Computed properties of Al5Sb2As3 (Cm)

This crystal was modelled from Al5P2As3 (Cm; itself made from AlAs by substitution) by replacing P by Sb.

Method
PBEsol: plane-wave DFT (VASP), gave the structure
PBE0@PBE: hybrid DFT (GPAW), at the PBEsol geometry
PET-MAD-S 1.6: machine-learned potential, relaxed for itself

Computing times, on virtual CPUs of a shared server
Method | k-points | One run
PBEsol (VASP) | 7×7×7 | not given
r2SCAN (VASP) | 7×7×7 | not given
PBE0@PBE (GPAW) | 4×4×4 | 19 min on 4 CPUs
PET-MAD-S 1.6 | n/a | under 1 s on 1 CPU
One run is the wall time to compute the 10-atom cell from scratch, at fixed geometry with those k-points, plus any analysis of its bands, orbitals and charges, which differs between methods.

Structure
data_Al5Sb2As3
_symmetry_space_group_name_H-M 'Cm'
_symmetry_Int_Tables_number 8
_cell_length_a 13.78
_cell_length_b 4.155
_cell_length_c 10.166
_cell_angle_alpha 90
_cell_angle_beta 119.58
_cell_angle_gamma 90
loop_
_atom_site_label
_atom_site_fract_x
_atom_site_fract_y
_atom_site_fract_z
Al1 0.0004 0 0.0191
Al2 0.6095 0 0.4049
Al3 0.2099 0 0.7992
Al4 0.7866 0 0.1777
Al5 0.3928 0 0.5985
Sb1 0.3976 0 0.3414
Sb2 0.0046 0 0.7609
As1 0.599 0 0.1553
As2 0.1996 0 0.5493
As3 0.8001 0 0.9438

Properties
Property | Method and value
Band gap (eV) | PBEsol gives 0.88, PBE0@PBE gives 2.20
Formation energy (eV/atom) | PBEsol gives −0.284, PET-MAD-S 1.6 gives −0.446
Volume per atom (Å³) | PBEsol gives 25.31, PET-MAD-S 1.6 gives 25.41
Bulk modulus (GPa) | PET-MAD-S 1.6 gives 59
Harmonic-mean electron mass (m_e) | PBEsol gives 0.335

In PBEsol the gap is indirect; the valence edge is mainly Sb p; the conduction edge is mainly Al p and As s.

Stability
At 0 K, PET-MAD-S 1.6 finds no imaginary vibration in a supercell of 80 atoms.